Relaxed structures: Sc2GaAlO6

One point defect at a time was put into Sc2GaAlO6: O vacancy (site 1 of 2); Al-on-Ga antisite; Li interstitial. The perfect cell has 40 atoms. Its lattice was held, and the atoms relaxed.

Sc2GaAlO6 (R3), relaxed in LDA (VASP):
{"group": "R3", "cell": {"a": 5.061, "c": 13.608}, "sites": [["Al", "3a", 0, 0, 0.6517], ["Ga", "3a", 0, 0, 0.3519], ["O", "9b", 0.0121, 0.3746, 0.9192], ["O", "9b", 0.0433, 0.6775, 0.4116], ["Sc", "3a", 0, 0, 0.1419], ["Sc", "3a", 0, 0, 0.8623]]}

A neutral O vacancy (site 1 of 2) in Sc2GaAlO6 (R3), 40-atom cell, relaxed in LDA (VASP):
39
Lattice="5.0613 -2.9222 4.5359 0 5.8443 4.5359 -5.0613 -2.9222 4.5359" pbc="T T T"
Sc -0.054 0.008 1.887
O 0.803 -1.269 3.479
O -1.488 -0.043 3.477
O 0.719 1.32 3.484
Ga 2.558 -1.478 4.289
Ga -2.535 -1.443 4.266
Ga 0.019 2.929 4.289
Al 0.017 -0.008 4.751
O 1.884 -2.871 5.64
O -0.98 -1.339 5.645
O 4.085 -1.319 5.641
O -3.388 -0.163 5.645
O 1.594 3.048 5.624
O -0.854 4.189 5.636
O -3.23 -2.824 5.669
O 1.645 -0.19 5.654
O -0.632 1.505 5.658
Sc 0.017 -2.94 6.416
Sc -2.518 1.522 6.384
Sc 2.548 1.45 6.43
Sc -2.553 -1.485 7.115
Sc 2.506 -1.444 7.157
Sc 0.037 2.92 7.161
O 0.783 -4.211 8.022
O -1.507 -2.954 8.008
O 0.709 -1.624 8.007
O 3.335 0.176 8.029
O -3.921 1.366 8.005
O 1.03 1.387 8.017
O 3.257 2.761 8.01
O -1.782 2.739 8.06
Ga -0.365 0.007 8.431
Al 0.012 -2.904 9.282
Al 2.513 1.437 9.281
Al -2.561 1.545 9.371
O -0.671 -1.435 10.193
O -0.935 1.295 10.204
O 1.628 0.164 10.266
Sc 0.015 -0.016 11.565

A neutral Al-on-Ga antisite in Sc2GaAlO6 (R3), 40-atom cell, relaxed in LDA (VASP):
{"group": "R3", "cell": {"a": 10.123, "c": 13.608}, "sites": [["Al", "3a", 0, 0, 0.348], ["Al", "3a", 0, 0, 0.6514], ["Al", "9b", 0.0025, 0.5015, 0.3482], ["Ga", "9b", 0.1667, 0.8333, 0.9818], ["O", "9b", 0.0053, 0.3192, 0.081], ["O", "9b", 0.0057, 0.8177, 0.0808], ["O", "9b", 0.0114, 0.8558, 0.7452], ["O", "9b", 0.0215, 0.1767, 0.5891], ["O", "9b", 0.0216, 0.6825, 0.5879], ["O", "9b", 0.1504, 0.0049, 0.255], ["O", "9b", 0.1604, 0.477, 0.5882], ["O", "9b", 0.173, 0.152, 0.4137], ["Sc", "3a", 0, 0, 0.1377], ["Sc", "3a", 0, 0, 0.8593], ["Sc", "9b", 0.0003, 0.5012, 0.1379], ["Sc", "9b", 0.1665, 0.3355, 0.1923]]}

A neutral Li interstitial in Sc2GaAlO6 (R3), 40-atom cell, relaxed in LDA (VASP):
{"group": "R3", "cell": {"a": 10.123, "c": 13.608}, "sites": [["Al", "3a", 0, 0, 0.8347], ["Al", "9b", 0.0018, 0.5006, 0.8483], ["Ga", "3a", 0, 0, 0.1657], ["Ga", "9b", 0.1666, 0.8324, 0.4811], ["Li", "3a", 0, 0, 0.001], ["O", "9b", 0.0066, 0.3219, 0.5785], ["O", "9b", 0.0072, 0.8163, 0.5791], ["O", "9b", 0.0189, 0.6838, 0.0901], ["O", "9b", 0.0194, 0.8562, 0.2526], ["O", "9b", 0.0203, 0.1741, 0.0875], ["O", "9b", 0.1526, 0.0099, 0.7503], ["O", "9b", 0.1585, 0.4738, 0.0895], ["O", "9b", 0.1647, 0.1459, 0.9139], ["Sc", "3a", 0, 0, 0.3667], ["Sc", "3a", 0, 0, 0.6312], ["Sc", "9b", 0.0014, 0.4985, 0.3565], ["Sc", "9b", 0.1653, 0.831, 0.9726]]}
